Relaxed structures: NbNF

In NbNF, every Nb atom was replaced by V or Ta. Each began in the structure of NbNF, and the atoms and the lattice relaxed within its symmetry.

TaNF (Cmmm), unstable to distortion according to a learned potential, relaxed in PBEsol:
{"group": "Cmmm", "cell": {"a": 6.748, "b": 7.579, "c": 2.95}, "sites": [["F", "4j", 0, 0.2185, 0.5], ["N", "4g", 0.2074, 0.5, 0], ["Ta", "2a", 0, 0, 0], ["Ta", "2c", 0, 0.5, 0.5]]}

VNF (Cmmm), held on the lattice of NbNF, spin-polarized, relaxed in PBEsol:
{"group": "Cmmm", "cell": {"a": 6.715, "b": 7.552, "c": 2.971}, "sites": [["F", "4j", 0, 0.1826, 0.5], ["N", "4g", 0.2, 0.5, 0], ["V", "2a", 0, 0, 0], ["V", "2c", 0, 0.5, 0.5]]}
